Relaxed structures: Hf2Rh2In

Films of Hf2Rh2In with (100) faces were cut to different thicknesses. Each has the bulk's composition, and bare surfaces. Indices refer to the conventional cell of the ordered crystal (P4/mbm). The in-plane lattice was held at the bulk's, and all atoms relaxed.

The (100) surface of Hf2Rh2In (P4/mbm), 3.8 Å film, relaxed in r2SCAN:
5
Lattice="7.5814 0 0 0 3.193 0 0 0 15.4468" pbc="T T F"
Rh 0.88 1.597 6.414
Hf 6.314 0 7.016
In 3.791 1.597 7.723
Hf 1.268 0 8.43
Rh 6.701 1.597 9.033

The (100) surface of Hf2Rh2In (P4/mbm), 3.8 Å film, relaxed in PBEsol:
5
Lattice="7.5095 0 0 0 3.1958 0 0 0 15.4468" pbc="T T F"
Rh 1.052 1.598 6.71
Hf 6.343 0 6.771
In 3.755 1.598 7.723
Hf 1.166 0 8.675
Rh 6.457 1.598 8.737

The (100) surface of Hf2Rh2In (P4/mbm), 7.5 Å film, relaxed in r2SCAN:
10
Lattice="7.5814 0 0 0 3.193 0 0 0 19.2014" pbc="T T F"
Hf 6.412 0 6.721
Rh 0.912 1.597 6.682
In 3.767 1.597 7.516
Rh 6.603 1.597 8.809
Hf 1.26 0 8.875
Hf 5.051 0 10.326
Rh 2.812 1.597 10.392
In 7.558 1.597 11.685
Hf 2.621 0 12.481
Rh 4.702 1.597 12.52

The (100) surface of Hf2Rh2In (P4/mbm), 7.5 Å film, relaxed in PBEsol:
10
Lattice="7.5095 0 0 0 3.1958 0 0 0 19.2014" pbc="T T F"
Hf 6.367 0 6.71
Rh 0.926 1.598 6.726
In 3.734 1.598 7.594
Rh 6.517 1.598 8.78
Hf 1.23 0 8.903
Hf 4.985 0 10.299
Rh 2.762 1.598 10.421
In 7.488 1.598 11.608
Hf 2.613 0 12.492
Rh 4.68 1.598 12.475
